Relaxed structures: BiFeO3

In BiFeO3, one Bi atom in 8 was replaced by Li, Cr or Ta. All runs used one cell of 40 atoms, in which the atoms and the lattice relaxed.

Li substituting for Bi in BiFeO3 (R3c), 1 in 8, spin-polarized, relaxed in r2SCAN:
{"group": "R3", "cell": {"a": 11.041, "c": 13.82}, "sites": [["Bi", "3a", 0, 0, 0.4973], ["Bi", "9b", 0.0052, 0.502, 0.9986], ["Bi", "9b", 0.0063, 0.5028, 0.4981], ["Fe", "3a", 0, 0, 0.2079], ["Fe", "3a", 0, 0, 0.7202], ["Fe", "9b", 0.0183, 0.5074, 0.7241], ["Fe", "9b", 0.1667, 0.8302, 0.5568], ["Li", "3a", 0, 0, 0.019], ["O", "9b", 0.0039, 0.7216, 0.4511], ["O", "9b", 0.0058, 0.2211, 0.4495], ["O", "9b", 0.011, 0.2908, 0.9528], ["O", "9b", 0.0135, 0.7855, 0.9528], ["O", "9b", 0.0337, 0.1494, 0.1233], ["O", "9b", 0.0491, 0.8901, 0.6187], ["O", "9b", 0.1572, 0.1128, 0.2757], ["O", "9b", 0.1771, 0.0583, 0.7858]]}

Li substituting for Bi in BiFeO3 (R3c), 1 in 8, spin-polarized, relaxed in PBEsol:
{"group": "R3", "cell": {"a": 10.957, "c": 13.603}, "sites": [["Bi", "3a", 0, 0, 0.494], ["Bi", "9b", 0.0057, 0.5037, 0.9949], ["Bi", "9b", 0.0061, 0.5054, 0.4946], ["Fe", "3a", 0, 0, 0.2068], ["Fe", "3a", 0, 0, 0.7223], ["Fe", "9b", 0.0181, 0.5061, 0.7232], ["Fe", "9b", 0.1685, 0.8311, 0.5585], ["Li", "3a", 0, 0, 0.0143], ["O", "9b", 0.0006, 0.7179, 0.4522], ["O", "9b", 0.0059, 0.2193, 0.4509], ["O", "9b", 0.0109, 0.2923, 0.9547], ["O", "9b", 0.0123, 0.7883, 0.9543], ["O", "9b", 0.0299, 0.1493, 0.1225], ["O", "9b", 0.0474, 0.8874, 0.62], ["O", "9b", 0.1601, 0.1165, 0.2766], ["O", "9b", 0.1774, 0.0592, 0.7872]]}

Li substituting for Bi in BiFeO3 (R3c), 1 in 8, spin-polarized, relaxed in r2SCAN+rVV10:
{"group": "R3", "cell": {"a": 11.003, "c": 13.68}, "sites": [["Bi", "3a", 0, 0, 0.4945], ["Bi", "9b", 0.0053, 0.5015, 0.996], ["Bi", "9b", 0.0068, 0.5029, 0.4961], ["Fe", "3a", 0, 0, 0.2092], ["Fe", "3a", 0, 0, 0.7197], ["Fe", "9b", 0.0174, 0.5073, 0.7239], ["Fe", "9b", 0.1664, 0.8299, 0.5566], ["Li", "3a", 0, 0, 0.0166], ["O", "9b", 0.0047, 0.7207, 0.4514], ["O", "9b", 0.0059, 0.2204, 0.4505], ["O", "9b", 0.0103, 0.2911, 0.9537], ["O", "9b", 0.0137, 0.7886, 0.9527], ["O", "9b", 0.0349, 0.1502, 0.1249], ["O", "9b", 0.0469, 0.8881, 0.6189], ["O", "9b", 0.1581, 0.1128, 0.2783], ["O", "9b", 0.1772, 0.0566, 0.7856]]}

Li substituting for Bi in BiFeO3 (R3c), 1 in 8, spin-polarized, relaxed in HSE06 (doubtful: the result may have an error that comes from the set-up or the analysis):
{"group": "R3", "cell": {"a": 11.05, "c": 13.949}, "sites": [["Bi", "3a", 0, 0, 0.5013], ["Bi", "9b", 0.0044, 0.5021, 0.0023], ["Bi", "9b", 0.0055, 0.5014, 0.5008], ["Fe", "3a", 0, 0, 0.2063], ["Fe", "3a", 0, 0, 0.7203], ["Fe", "9b", 0.0187, 0.5077, 0.7242], ["Fe", "9b", 0.1662, 0.8301, 0.5564], ["Li", "3a", 0, 0, 0.0233], ["O", "9b", 0.0043, 0.7254, 0.4506], ["O", "9b", 0.006, 0.2235, 0.4481], ["O", "9b", 0.0124, 0.2901, 0.9512], ["O", "9b", 0.014, 0.7806, 0.9525], ["O", "9b", 0.0336, 0.1486, 0.122], ["O", "9b", 0.0532, 0.8945, 0.6184], ["O", "9b", 0.155, 0.1111, 0.2728], ["O", "9b", 0.1773, 0.0611, 0.7858]]}

Li substituting for Bi in BiFeO3 (R3c), 1 in 8, spin-polarized, relaxed in HISS (doubtful: the result may have an error that comes from the set-up or the analysis):
{"group": "R3", "cell": {"a": 11.02, "c": 13.89}, "sites": [["Bi", "3a", 0, 0, 0.5024], ["Bi", "9b", 0.0047, 0.5023, 0.0031], ["Bi", "9b", 0.0048, 0.4999, 0.5014], ["Fe", "3a", 0, 0, 0.2065], ["Fe", "3a", 0, 0, 0.7204], ["Fe", "9b", 0.0182, 0.5079, 0.7243], ["Fe", "9b", 0.166, 0.8301, 0.556], ["Li", "3a", 0, 0, 0.0242], ["O", "9b", 0.0054, 0.7291, 0.45], ["O", "9b", 0.0065, 0.2265, 0.4476], ["O", "9b", 0.0132, 0.2884, 0.9504], ["O", "9b", 0.0148, 0.778, 0.9519], ["O", "9b", 0.0369, 0.1494, 0.123], ["O", "9b", 0.0558, 0.8976, 0.6179], ["O", "9b", 0.155, 0.1083, 0.2731], ["O", "9b", 0.1777, 0.0629, 0.7855]]}

Cr substituting for Bi in BiFeO3 (R3c), 1 in 8, spin-polarized, relaxed in r2SCAN:
{"group": "R3", "cell": {"a": 11.03, "c": 13.818}, "sites": [["Bi", "3a", 0, 0, 0.4984], ["Bi", "9b", 0.0007, 0.4979, 0.9974], ["Bi", "9b", 0.0068, 0.5041, 0.4966], ["Cr", "3a", 0, 0, 0.0218], ["Fe", "3a", 0, 0, 0.2218], ["Fe", "3a", 0, 0, 0.7204], ["Fe", "9b", 0.0087, 0.5026, 0.7198], ["Fe", "9b", 0.1699, 0.8288, 0.5566], ["O", "9b", 0.0024, 0.7129, 0.4546], ["O", "9b", 0.0066, 0.8198, 0.9552], ["O", "9b", 0.0081, 0.2214, 0.4506], ["O", "9b", 0.0085, 0.2954, 0.9518], ["O", "9b", 0.0289, 0.1479, 0.114], ["O", "9b", 0.0488, 0.8875, 0.6181], ["O", "9b", 0.1769, 0.0577, 0.7835], ["O", "9b", 0.18, 0.1273, 0.2831]]}

Cr substituting for Bi in BiFeO3 (R3c), 1 in 8, spin-polarized, relaxed in PBEsol:
{"group": "R3", "cell": {"a": 10.97, "c": 13.634}, "sites": [["Bi", "3a", 0, 0, 0.4958], ["Bi", "9b", 0.0009, 0.5002, 0.9949], ["Bi", "9b", 0.0088, 0.5059, 0.494], ["Cr", "3a", 0, 0, 0.022], ["Fe", "3a", 0, 0, 0.2225], ["Fe", "3a", 0, 0, 0.7215], ["Fe", "9b", 0.009, 0.501, 0.7201], ["Fe", "9b", 0.1706, 0.8288, 0.5581], ["O", "9b", 0.0019, 0.7118, 0.4543], ["O", "9b", 0.0066, 0.8223, 0.9559], ["O", "9b", 0.0076, 0.2192, 0.4516], ["O", "9b", 0.0085, 0.2961, 0.9525], ["O", "9b", 0.0276, 0.1474, 0.1133], ["O", "9b", 0.047, 0.8846, 0.6194], ["O", "9b", 0.1769, 0.0573, 0.7843], ["O", "9b", 0.18, 0.1282, 0.2831]]}

Cr substituting for Bi in BiFeO3 (R3c), 1 in 8, spin-polarized, relaxed in r2SCAN+rVV10:
{"group": "R3", "cell": {"a": 10.997, "c": 13.7}, "sites": [["Bi", "3a", 0, 0, 0.4963], ["Bi", "9b", 0.0003, 0.4974, 0.9953], ["Bi", "9b", 0.0066, 0.5033, 0.4948], ["Cr", "3a", 0, 0, 0.0212], ["Fe", "3a", 0, 0, 0.2226], ["Fe", "3a", 0, 0, 0.7203], ["Fe", "9b", 0.0085, 0.5027, 0.7199], ["Fe", "9b", 0.1692, 0.8281, 0.5564], ["O", "9b", 0.0024, 0.7124, 0.4555], ["O", "9b", 0.0066, 0.8211, 0.9557], ["O", "9b", 0.0082, 0.2953, 0.9522], ["O", "9b", 0.0083, 0.2211, 0.4512], ["O", "9b", 0.0288, 0.1482, 0.1151], ["O", "9b", 0.0481, 0.8869, 0.6185], ["O", "9b", 0.1773, 0.0576, 0.7834], ["O", "9b", 0.1805, 0.1275, 0.284]]}

Cr substituting for Bi in BiFeO3 (R3c), 1 in 8, spin-polarized, relaxed in HSE06:
{"group": "R3", "cell": {"a": 11.022, "c": 13.899}, "sites": [["Bi", "3a", 0, 0, 0.5011], ["Bi", "9b", 0.0007, 0.4974, 0], ["Bi", "9b", 0.0062, 0.504, 0.4989], ["Cr", "3a", 0, 0, 0.0224], ["Fe", "3a", 0, 0, 0.2207], ["Fe", "3a", 0, 0, 0.7201], ["Fe", "9b", 0.0089, 0.5031, 0.7194], ["Fe", "9b", 0.1702, 0.8295, 0.556], ["O", "9b", 0.0027, 0.7139, 0.4542], ["O", "9b", 0.0068, 0.8182, 0.9546], ["O", "9b", 0.0083, 0.2225, 0.4498], ["O", "9b", 0.0092, 0.2955, 0.9511], ["O", "9b", 0.0291, 0.1475, 0.1134], ["O", "9b", 0.0504, 0.8895, 0.6176], ["O", "9b", 0.177, 0.0585, 0.7834], ["O", "9b", 0.1801, 0.127, 0.2824]]}

Cr substituting for Bi in BiFeO3 (R3c), 1 in 8, spin-polarized, relaxed in HISS:
{"group": "R3", "cell": {"a": 10.988, "c": 13.816}, "sites": [["Bi", "3a", 0, 0, 0.5017], ["Bi", "9b", 0.0002, 0.4962, 0.0002], ["Bi", "9b", 0.0053, 0.5033, 0.4993], ["Cr", "3a", 0, 0, 0.0222], ["Fe", "3a", 0, 0, 0.2208], ["Fe", "3a", 0, 0, 0.7202], ["Fe", "9b", 0.0087, 0.5035, 0.7196], ["Fe", "9b", 0.1699, 0.8293, 0.5557], ["O", "9b", 0.0033, 0.7154, 0.4545], ["O", "9b", 0.0072, 0.8179, 0.9545], ["O", "9b", 0.0091, 0.2245, 0.4493], ["O", "9b", 0.0098, 0.295, 0.9507], ["O", "9b", 0.0301, 0.1476, 0.114], ["O", "9b", 0.0527, 0.8924, 0.6174], ["O", "9b", 0.1775, 0.06, 0.7831], ["O", "9b", 0.1809, 0.1266, 0.2823]]}

Ta substituting for Bi in BiFeO3 (R3c), 1 in 8, spin-polarized, relaxed in r2SCAN (doubtful):
{"group": "R3", "cell": {"a": 11.092, "c": 13.954}, "sites": [["Bi", "3a", 0, 0, 0.5017], ["Bi", "9b", 0.1638, 0.3372, 0.8283], ["Bi", "9b", 0.1678, 0.8298, 0.3307], ["Fe", "3a", 0, 0, 0.2287], ["Fe", "3a", 0, 0, 0.7229], ["Fe", "9b", 0.1613, 0.3338, 0.0538], ["Fe", "9b", 0.168, 0.3399, 0.5525], ["O", "9b", 0.0004, 0.7076, 0.4502], ["O", "9b", 0.0102, 0.221, 0.4508], ["O", "9b", 0.0152, 0.2998, 0.9514], ["O", "9b", 0.0297, 0.1513, 0.1187], ["O", "9b", 0.0489, 0.8864, 0.6174], ["O", "9b", 0.1607, 0.1597, 0.9594], ["O", "9b", 0.1769, 0.0567, 0.783], ["O", "9b", 0.1866, 0.1359, 0.2838], ["Ta", "3a", 0, 0, 0.0133]]}

Ta substituting for Bi in BiFeO3 (R3c), 1 in 8, spin-polarized, relaxed in PBEsol (doubtful):
{"group": "R3", "cell": {"a": 11.043, "c": 13.682}, "sites": [["Bi", "3a", 0, 0, 0.4967], ["Bi", "9b", 0.1639, 0.3338, 0.8267], ["Bi", "9b", 0.1675, 0.8307, 0.3266], ["Fe", "3a", 0, 0, 0.23], ["Fe", "3a", 0, 0, 0.722], ["Fe", "9b", 0.0003, 0.4946, 0.7227], ["Fe", "9b", 0.1663, 0.3391, 0.5528], ["O", "9b", 0.0002, 0.8382, 0.9557], ["O", "9b", 0.0023, 0.706, 0.4521], ["O", "9b", 0.0108, 0.2969, 0.9539], ["O", "9b", 0.0116, 0.2195, 0.4534], ["O", "9b", 0.0306, 0.1493, 0.1192], ["O", "9b", 0.0447, 0.8819, 0.6173], ["O", "9b", 0.1771, 0.0527, 0.782], ["O", "9b", 0.1829, 0.1312, 0.2865], ["Ta", "3a", 0, 0, 0.0115]]}

Ta substituting for Bi in BiFeO3 (R3c), 1 in 8, spin-polarized, relaxed in r2SCAN+rVV10:
{"group": "R3", "cell": {"a": 11.059, "c": 13.815}, "sites": [["Bi", "3a", 0, 0, 0.4988], ["Bi", "9b", 0.163, 0.3357, 0.8268], ["Bi", "9b", 0.1689, 0.8308, 0.3284], ["Fe", "3a", 0, 0, 0.2299], ["Fe", "3a", 0, 0, 0.7222], ["Fe", "9b", 0.1621, 0.3335, 0.0541], ["Fe", "9b", 0.1688, 0.3392, 0.5525], ["O", "9b", 0.0001, 0.8389, 0.9593], ["O", "9b", 0.0009, 0.7072, 0.4516], ["O", "9b", 0.01, 0.2203, 0.4515], ["O", "9b", 0.0139, 0.2988, 0.952], ["O", "9b", 0.0305, 0.1515, 0.1195], ["O", "9b", 0.0478, 0.8858, 0.6176], ["O", "9b", 0.1772, 0.0565, 0.7829], ["O", "9b", 0.1874, 0.1361, 0.2844], ["Ta", "3a", 0, 0, 0.0136]]}

Ta substituting for Bi in BiFeO3 (R3c), 1 in 8, spin-polarized, relaxed in HSE06:
{"group": "R3", "cell": {"a": 11.086, "c": 14.129}, "sites": [["Bi", "3a", 0, 0, 0.5064], ["Bi", "9b", 0.1602, 0.3372, 0.8313], ["Bi", "9b", 0.1684, 0.8305, 0.3352], ["Fe", "3a", 0, 0, 0.2264], ["Fe", "3a", 0, 0, 0.7214], ["Fe", "9b", 0.0002, 0.4948, 0.7199], ["Fe", "9b", 0.1698, 0.3402, 0.5531], ["O", "9b", 0.0005, 0.7074, 0.4461], ["O", "9b", 0.0011, 0.8413, 0.9596], ["O", "9b", 0.0083, 0.2227, 0.4499], ["O", "9b", 0.0183, 0.3006, 0.9516], ["O", "9b", 0.0287, 0.1491, 0.1181], ["O", "9b", 0.0477, 0.8872, 0.6173], ["O", "9b", 0.176, 0.0546, 0.7824], ["O", "9b", 0.18, 0.1306, 0.2822], ["Ta", "3a", 0, 0, 0.0121]]}
